Triclinic ZrPbSi3Ge5 from first principles

This crystal was modelled from Sn2Si3Ge5 (C2; itself made from SiGe by substitution) by replacing 50% of the Sn by Pb in an ordered pattern, then replacing Sn by Zr.

How was it computed?
PBEsol: plane-wave DFT (GPAW), gave the structure
PET-OMat-S: machine-learned potential, relaxed for itself

Computing times, on virtual CPUs of a shared Intel Xeon server
Method | k-points | One run
PBEsol (GPAW) | 6×6×5 | 2.8 min on 8 CPUs
MS2 (GPAW) | 6×6×5 | 9.5 min on 8 CPUs
PET-OMat-S | n/a | under 1 s on 1 CPU
One run is the wall time to compute the 10-atom cell from scratch, at fixed geometry with those k-points, plus any analysis of its bands, orbitals and charges, which differs between methods.

An atom moved by 1.3 Å as the cell relaxed, so its bonds may not be those that it was built with. The cell's proportions changed by 41% as it relaxed. The density of states is a broadened average over interpolated bands, and can be 20% or more from the value at the Fermi level itself.

Where are the atoms?
The crystal is triclinic (P1). Its primitive cell in fractional coordinates:
a, b, c = 7.543, 6.401, 7.748 Å; α, β, γ = 124.97°, 124.52°, 45.6°
Si 0.0043 0.4501 0.2985
Si 0.5789 0.0601 0.7877
Si 0.7963 0.1922 0.4828
Ge 0.4192 0.3807 0.5565
Ge 0.995 0.0409 0.9435
Ge 0.6939 0.6317 0.4588
Ge 0.2326 0.9767 0.7351
Ge 0.7539 0.8643 0.1065
Pb 0.2577 0.5366 0.1219
Zr 0.518 0.6166 0.0087

What does the calculation predict?
Property | PBEsol | PET-OMat-S
Formation energy (eV/atom) | 0.124 | 0.162
Volume per atom (Å³) | 21.01 | 22.37
Bulk modulus (GPa) | n/a | 54
Density of states at E_F (states/eV per atom) | 0.40 | n/a
Highest phonon at Γ (cm⁻¹) | n/a | 357

It has no band gap in PBEsol.

What is known of its stability?
At 0 K, local-orbital LDA in the program CP2K finds almost no stiffness against one strain. In PBEsol it is unstable against its elements.